Relaxed structures: SnSi5

In SnSi5, one Si atom in 30 (site 5 of 10) was replaced by Ge or As. All runs used one cell of 36 atoms, in which the atoms and the lattice relaxed.

SnSi5 (P3m1), relaxed in BEEF-vdW (VASP):
{"group": "P3m1", "cell": {"a": 3.98, "c": 19.879}, "sites": [["Si", "1b", "1/3", "2/3", 0.0395], ["Si", "1b", "1/3", "2/3", 0.1584], ["Si", "1b", "1/3", "2/3", 0.3546], ["Si", "1b", "1/3", "2/3", 0.4746], ["Si", "1b", "1/3", "2/3", 0.6702], ["Si", "1c", "2/3", "1/3", 0.1964], ["Si", "1c", "2/3", "1/3", 0.3165], ["Si", "1c", "2/3", "1/3", 0.5126], ["Si", "1c", "2/3", "1/3", 0.6327], ["Si", "1c", "2/3", "1/3", 0.8555], ["Sn", "1b", "1/3", "2/3", 0.8026], ["Sn", "1c", "2/3", "1/3", 0.9864]]}

Ge substituting for Si (site 5 of 10) in SnSi5 (P3m1), 1 in 30, relaxed in r2SCAN (VASP):
{"group": "P31m", "cell": {"a": 6.859, "c": 19.753}, "sites": [["Ge", "1a", 0, 0, 0.5133], ["Si", "1a", 0, 0, 0.1959], ["Si", "1a", 0, 0, 0.3164], ["Si", "1a", 0, 0, 0.6358], ["Si", "1a", 0, 0, 0.8551], ["Si", "2b", "1/3", "2/3", 0.1953], ["Si", "2b", "1/3", "2/3", 0.3156], ["Si", "2b", "1/3", "2/3", 0.5132], ["Si", "2b", "1/3", "2/3", 0.6338], ["Si", "2b", "1/3", "2/3", 0.8558], ["Si", "3c", 0, 0.6615, 0.4743], ["Si", "3c", 0, 0.6658, 0.3541], ["Si", "3c", 0, 0.666, 0.6719], ["Si", "3c", 0, 0.667, 0.1574], ["Si", "3c", 0, 0.6672, 0.0382], ["Sn", "1a", 0, 0, 0.9855], ["Sn", "2b", "1/3", "2/3", 0.9861], ["Sn", "3c", 0, 0.6659, 0.8037]]}

Ge substituting for Si (site 5 of 10) in SnSi5 (P3m1), 1 in 30, relaxed in PBEsol (VASP):
{"group": "P31m", "cell": {"a": 6.846, "c": 19.699}, "sites": [["Ge", "1a", 0, 0, 0.5129], ["Si", "1a", 0, 0, 0.1963], ["Si", "1a", 0, 0, 0.3169], ["Si", "1a", 0, 0, 0.6355], ["Si", "1a", 0, 0, 0.855], ["Si", "2b", "1/3", "2/3", 0.1956], ["Si", "2b", "1/3", "2/3", 0.316], ["Si", "2b", "1/3", "2/3", 0.5129], ["Si", "2b", "1/3", "2/3", 0.6336], ["Si", "2b", "1/3", "2/3", 0.8559], ["Si", "3c", 0, 0.6615, 0.4744], ["Si", "3c", 0, 0.6657, 0.354], ["Si", "3c", 0, 0.666, 0.6713], ["Si", "3c", 0, 0.667, 0.158], ["Si", "3c", 0, 0.6673, 0.0386], ["Sn", "1a", 0, 0, 0.9852], ["Sn", "2b", "1/3", "2/3", 0.986], ["Sn", "3c", 0, 0.6658, 0.803]]}

Ge substituting for Si (site 5 of 10) in SnSi5 (P3m1), 1 in 30, relaxed in BEEF-vdW (VASP):
{"group": "P31m", "cell": {"a": 6.906, "c": 19.904}, "sites": [["Ge", "1a", 0, 0, 0.5126], ["Si", "1a", 0, 0, 0.1966], ["Si", "1a", 0, 0, 0.3167], ["Si", "1a", 0, 0, 0.6353], ["Si", "1a", 0, 0, 0.8551], ["Si", "2b", "1/3", "2/3", 0.1959], ["Si", "2b", "1/3", "2/3", 0.3157], ["Si", "2b", "1/3", "2/3", 0.5125], ["Si", "2b", "1/3", "2/3", 0.6328], ["Si", "2b", "1/3", "2/3", 0.8561], ["Si", "3c", 0, 0.6599, 0.4737], ["Si", "3c", 0, 0.6655, 0.3539], ["Si", "3c", 0, 0.6658, 0.6708], ["Si", "3c", 0, 0.6671, 0.1582], ["Si", "3c", 0, 0.6673, 0.0394], ["Sn", "1a", 0, 0, 0.986], ["Sn", "2b", "1/3", "2/3", 0.9868], ["Sn", "3c", 0, 0.6656, 0.8032]]}

As substituting for Si (site 5 of 10) in SnSi5 (P3m1), 1 in 30, relaxed in r2SCAN (VASP):
{"group": "P31m", "cell": {"a": 6.88, "c": 19.641}, "sites": [["As", "1a", 0, 0, 0.5114], ["Si", "1a", 0, 0, 0.1964], ["Si", "1a", 0, 0, 0.3178], ["Si", "1a", 0, 0, 0.6353], ["Si", "1a", 0, 0, 0.8551], ["Si", "2b", "1/3", "2/3", 0.1959], ["Si", "2b", "1/3", "2/3", 0.3168], ["Si", "2b", "1/3", "2/3", 0.5142], ["Si", "2b", "1/3", "2/3", 0.6341], ["Si", "2b", "1/3", "2/3", 0.8545], ["Si", "3c", 0, 0.6533, 0.4746], ["Si", "3c", 0, 0.6654, 0.3544], ["Si", "3c", 0, 0.6659, 0.6704], ["Si", "3c", 0, 0.6665, 0.038], ["Si", "3c", 0, 0.6667, 0.1579], ["Sn", "1a", 0, 0, 0.9862], ["Sn", "2b", "1/3", "2/3", 0.9858], ["Sn", "3c", 0, 0.6675, 0.8031]]}

As substituting for Si (site 5 of 10) in SnSi5 (P3m1), 1 in 30, relaxed in PBEsol (VASP):
{"group": "P31m", "cell": {"a": 6.866, "c": 19.582}, "sites": [["As", "1a", 0, 0, 0.5111], ["Si", "1a", 0, 0, 0.1965], ["Si", "1a", 0, 0, 0.318], ["Si", "1a", 0, 0, 0.6353], ["Si", "1a", 0, 0, 0.8552], ["Si", "2b", "1/3", "2/3", 0.1961], ["Si", "2b", "1/3", "2/3", 0.3173], ["Si", "2b", "1/3", "2/3", 0.514], ["Si", "2b", "1/3", "2/3", 0.6341], ["Si", "2b", "1/3", "2/3", 0.8544], ["Si", "3c", 0, 0.654, 0.4746], ["Si", "3c", 0, 0.6657, 0.3541], ["Si", "3c", 0, 0.6658, 0.6699], ["Si", "3c", 0, 0.6664, 0.0385], ["Si", "3c", 0, 0.6666, 0.1587], ["Sn", "1a", 0, 0, 0.9862], ["Sn", "2b", "1/3", "2/3", 0.9857], ["Sn", "3c", 0, 0.6676, 0.8024]]}

As substituting for Si (site 5 of 10) in SnSi5 (P3m1), 1 in 30, relaxed in BEEF-vdW (VASP):
{"group": "P31m", "cell": {"a": 6.923, "c": 19.808}, "sites": [["As", "1a", 0, 0, 0.5106], ["Si", "1a", 0, 0, 0.1972], ["Si", "1a", 0, 0, 0.3181], ["Si", "1a", 0, 0, 0.6349], ["Si", "1a", 0, 0, 0.8552], ["Si", "2b", "1/3", "2/3", 0.1963], ["Si", "2b", "1/3", "2/3", 0.3167], ["Si", "2b", "1/3", "2/3", 0.5136], ["Si", "2b", "1/3", "2/3", 0.6332], ["Si", "2b", "1/3", "2/3", 0.8549], ["Si", "3c", 0, 0.6506, 0.4739], ["Si", "3c", 0, 0.6648, 0.3543], ["Si", "3c", 0, 0.6658, 0.6695], ["Si", "3c", 0, 0.6667, 0.0393], ["Si", "3c", 0, 0.6669, 0.1587], ["Sn", "1a", 0, 0, 0.9867], ["Sn", "2b", "1/3", "2/3", 0.9865], ["Sn", "3c", 0, 0.6672, 0.8026]]}
